BaPbHfSnO6 (Pmmm)

This crystal was built from Sr2HfTiO6 (P4/mmm; itself made from SrTiO3 by substitution) by replacing 50% of the Sr by Ba in an ordered pattern, then replacing Sr by Pb, then replacing Ti by Sn.

Structure relaxed by PBEsol in the program VASP. Also run on that structure: r2SCAN (VASP). Relaxed separately: the machine-learned potential MACE-MPA-0.

Computing times, on virtual CPUs of a shared server
Method | k-points | One run
PBEsol (VASP) | 5×5×7 | 4.6 min on 1 CPU
r2SCAN (VASP) | 5×5×7 | 5.3 min on 2 CPUs
MACE-MPA-0 | n/a | under 1 s on 1 CPU
One run is the wall time to compute the 10-atom cell from scratch, at fixed geometry with those k-points, plus any analysis of its bands, orbitals and charges, which differs between methods.

A machine-learned potential finds that this structure, once disturbed, distorts and gains at least 12 meV per atom. Spin-orbit coupling is left out of the properties listed below, though the crystal holds Pb.

Method | Band gap (eV) | Formation energy (eV/atom) | Volume per atom (Å³) | Harmonic-mean electron mass (m_e)
PBEsol | 3.32 | −2.489 | 13.95 | 0.485
MACE-MPA-0 | n/a | −2.520 | 14.45 | n/a
r2SCAN | 3.97 | n/a | n/a | n/a

In PBEsol the gap is nearly direct; the valence edge is mainly O p.

At 0 K, MACE-MPA-0 finds it unstable, with imaginary vibration at the zone centre (down to 103i cm⁻¹).

data_BaPbHfSnO6
_symmetry_space_group_name_H-M 'Pmmm'
_symmetry_Int_Tables_number 47
_cell_length_a 4.137
_cell_length_b 5.796
_cell_length_c 5.819
_cell_angle_alpha 90
_cell_angle_beta 90
_cell_angle_gamma 90
loop_
_atom_site_label
_atom_site_fract_x
_atom_site_fract_y
_atom_site_fract_z
O1 0.5 0.2493 0.2505
O2 0 0 0
O3 0 0.5 0.5
Sn1 0.5 0 0
Ba1 0 0.5 0
Pb1 0 0 0.5
Hf1 0.5 0.5 0.5

Hf has 6 O at 2.05 to 2.07 Å; Sn has 6 O at 2.05 to 2.07 Å.